Relaxed structures: ZnGaNO

In ZnGaNO, a fraction x of the O atoms was replaced by S. Every composition used one cell of 8 atoms with 2 of these sites, and the atoms and the lattice relaxed.

ZnGaNO (Pmc21), relaxed in PBEsol (VASP):
{"group": "Pmc2_1", "cell": {"a": 3.203, "b": 5.586, "c": 5.209}, "sites": [["Ga", "2b", 0.5, 0.3286, 0.5142], ["N", "2a", 0, 0.1818, 0.6223], ["O", "2b", 0.5, 0.3467, 0.1422], ["Zn", "2a", 0, 0.1525, 0.9997]]}

ZnGaNO (Pmc21), relaxed in HSEsol (VASP):
{"group": "Pmc2_1", "cell": {"a": 3.187, "b": 5.56, "c": 5.162}, "sites": [["Ga", "2b", 0.5, 0.3289, 0.514], ["N", "2a", 0, 0.1829, 0.6208], ["O", "2b", 0.5, 0.3483, 0.1423], ["Zn", "2a", 0, 0.1536, 0.0013]]}

ZnGaNO (Pmc21), relaxed in vdW-DF-cx (SIESTA):
{"group": "Pmc2_1", "cell": {"a": 3.226, "b": 5.624, "c": 5.236}, "sites": [["Ga", "2b", 0.5, 0.3284, 0.5142], ["N", "2a", 0, 0.1816, 0.623], ["O", "2b", 0.5, 0.3443, 0.1397], ["Zn", "2a", 0, 0.1529, 0.0014]]}

Zn2Ga2N2SO (Pm), relaxed in r2SCAN (VASP):
{"group": "Pm", "cell": {"a": 5.536, "b": 3.285, "c": 5.903, "beta": 91.51}, "sites": [["Ga", "1b", 0.0018, 0.5, 0.3005], ["Ga", "1b", 0.4414, 0.5, 0.6718], ["N", "1a", 0.3713, 0, 0.8296], ["N", "1a", 0.8819, 0, 0.1758], ["O", "1b", 0.354, 0.5, 0.3432], ["S", "1b", 0.8538, 0.5, 0.6549], ["Zn", "1a", 0.0206, 0, 0.8752], ["Zn", "1a", 0.5183, 0, 0.1489]]}

Zn2Ga2N2SO (Pm), relaxed in HSEsol (VASP):
{"group": "Pm", "cell": {"a": 5.491, "b": 3.259, "c": 5.864, "beta": 91.54}, "sites": [["Ga", "1b", 0.0024, 0.5, 0.3004], ["Ga", "1b", 0.44, 0.5, 0.6714], ["N", "1a", 0.372, 0, 0.8287], ["N", "1a", 0.8828, 0, 0.1768], ["O", "1b", 0.3538, 0.5, 0.3437], ["S", "1b", 0.8533, 0.5, 0.654], ["Zn", "1a", 0.0206, 0, 0.8758], ["Zn", "1a", 0.5182, 0, 0.1491]]}

Zn2Ga2N2SO (Pm), relaxed in HSE06 (VASP):
{"group": "Pm", "cell": {"a": 5.543, "b": 3.286, "c": 5.923, "beta": 91.57}, "sites": [["Ga", "1b", 0.0022, 0.5, 0.3009], ["Ga", "1b", 0.4399, 0.5, 0.6716], ["N", "1a", 0.372, 0, 0.8283], ["N", "1a", 0.8838, 0, 0.1767], ["O", "1b", 0.3527, 0.5, 0.3451], ["S", "1b", 0.8528, 0.5, 0.6536], ["Zn", "1a", 0.0208, 0, 0.8755], ["Zn", "1a", 0.5191, 0, 0.1482]]}

Zn2Ga2N2SO (Pm), relaxed in vdW-DF-cx (SIESTA):
{"group": "Pm", "cell": {"a": 5.565, "b": 3.301, "c": 5.948, "beta": 91.39}, "sites": [["Ga", "1b", 0.0029, 0.5, 0.2991], ["Ga", "1b", 0.4397, 0.5, 0.6721], ["N", "1a", 0.3707, 0, 0.8315], ["N", "1a", 0.88, 0, 0.1756], ["O", "1b", 0.3579, 0.5, 0.3389], ["S", "1b", 0.8544, 0.5, 0.6547], ["Zn", "1a", 0.0207, 0, 0.8778], ["Zn", "1a", 0.5168, 0, 0.1504]]}

ZnGaNS (Pmc21), relaxed in PBEsol (VASP):
{"group": "Pmc2_1", "cell": {"a": 3.348, "b": 6.156, "c": 5.794}, "sites": [["Ga", "2b", 0.5, 0.2976, 0.5423], ["N", "2a", 0, 0.1631, 0.6275], ["S", "2b", 0.5, 0.336, 0.1414], ["Zn", "2a", 0, 0.1229, 0.9672]]}

ZnGaNS (Pmc21), relaxed in r2SCAN (VASP):
{"group": "Pmc2_1", "cell": {"a": 3.362, "b": 6.176, "c": 5.815}, "sites": [["Ga", "2b", 0.5, 0.2974, 0.5417], ["N", "2a", 0, 0.1635, 0.6273], ["S", "2b", 0.5, 0.3367, 0.1419], ["Zn", "2a", 0, 0.1231, 0.9675]]}

ZnGaNS (Pmc21), relaxed in HSE06 (VASP):
{"group": "Pmc2_1", "cell": {"a": 3.357, "b": 6.205, "c": 5.827}, "sites": [["Ga", "2b", 0.5, 0.2976, 0.5427], ["N", "2a", 0, 0.1644, 0.626], ["S", "2b", 0.5, 0.3382, 0.1429], ["Zn", "2a", 0, 0.1225, 0.9668]]}

ZnGaNS (Pmc21), relaxed in vdW-DF-cx (SIESTA):
{"group": "Pmc2_1", "cell": {"a": 3.378, "b": 6.222, "c": 5.857}, "sites": [["Ga", "2b", 0.5, 0.2998, 0.5433], ["N", "2a", 0, 0.1642, 0.6288], ["S", "2b", 0.5, 0.3329, 0.1411], ["Zn", "2a", 0, 0.1174, 0.9651]]}
